Relaxed structures: Sc2NbVO8

In Sc2NbVO8, every Nb atom was replaced by P, As or Ta. Each began in the structure of Sc2NbVO8, and the atoms and the lattice relaxed within its symmetry.

Sc2NbVO8 (Amm2), relaxed in r2SCAN (VASP):
{"group": "Amm2", "cell": {"a": 6.524, "b": 5.845, "c": 8.581}, "sites": [["Nb", "2a", 0, 0, 0.6396], ["O", "4c", 0.2235, 0, 0.7623], ["O", "4c", 0.2936, 0, 0.245], ["O", "4d", 0, 0.2283, 0.019], ["O", "4e", 0.5, 0.2452, 0.9749], ["Sc", "4c", 0.2539, 0, 0.9989], ["V", "2b", 0.5, 0, 0.3602]]}

Sc2VPO8 (Amm2), relaxed in PBEsol (GPAW):
{"group": "Amm2", "cell": {"a": 6.561, "b": 5.492, "c": 8.215}, "sites": [["O", "4c", 0.1935, 0, 0.7507], ["O", "4c", 0.2917, 0, 0.2432], ["O", "4d", 0, 0.2362, 0.5336], ["O", "4e", 0.5, 0.2347, 0.9769], ["P", "2a", 0, 0, 0.6452], ["Sc", "4c", 0.2494, 0, 0.9945], ["V", "2b", 0.5, 0, 0.357]]}

Sc2VAsO8 (Amm2), relaxed in PBEsol (GPAW):
{"group": "Amm2", "cell": {"a": 6.584, "b": 5.609, "c": 8.356}, "sites": [["As", "2a", 0, 0, 0.6456], ["O", "4c", 0.2145, 0, 0.7561], ["O", "4c", 0.2943, 0, 0.2439], ["O", "4d", 0, 0.2469, 0.0248], ["O", "4e", 0.5, 0.2375, 0.9759], ["Sc", "4c", 0.2539, 0, 0.9973], ["V", "2b", 0.5, 0, 0.3584]]}

Sc2TaVO8 (Amm2), relaxed in PBEsol (GPAW):
{"group": "Amm2", "cell": {"a": 6.49, "b": 5.819, "c": 8.569}, "sites": [["O", "4c", 0.2257, 0, 0.764], ["O", "4c", 0.2937, 0, 0.2441], ["O", "4d", 0, 0.2278, 0.0193], ["O", "4e", 0.5, 0.244, 0.9749], ["Sc", "4c", 0.255, 0, 0.9981], ["Ta", "2a", 0, 0, 0.6398], ["V", "2b", 0.5, 0, 0.3593]]}

Sc2VAsO8 (Amm2), held on the lattice of Sc2NbVO8, relaxed in r2SCAN (VASP):
{"group": "Amm2", "cell": {"a": 6.524, "b": 5.845, "c": 8.581}, "sites": [["As", "2a", 0, 0, 0.6467], ["O", "4c", 0.2098, 0, 0.7601], ["O", "4c", 0.296, 0, 0.2406], ["O", "4d", 0, 0.246, 0.5325], ["O", "4e", 0.5, 0.2395, 0.969], ["Sc", "4c", 0.2544, 0, 0.9958], ["V", "2b", 0.5, 0, 0.3571]]}

Sc2VAsO8 (Amm2), held on the lattice of Sc2NbVO8, relaxed in PBEsol (GPAW):
{"group": "Amm2", "cell": {"a": 6.475, "b": 5.807, "c": 8.565}, "sites": [["As", "2a", 0, 0, 0.6474], ["O", "4c", 0.214, 0, 0.7608], ["O", "4c", 0.2956, 0, 0.2404], ["O", "4d", 0, 0.2489, 0.531], ["O", "4e", 0.5, 0.2382, 0.9697], ["Sc", "4c", 0.255, 0, 0.9961], ["V", "2b", 0.5, 0, 0.3567]]}
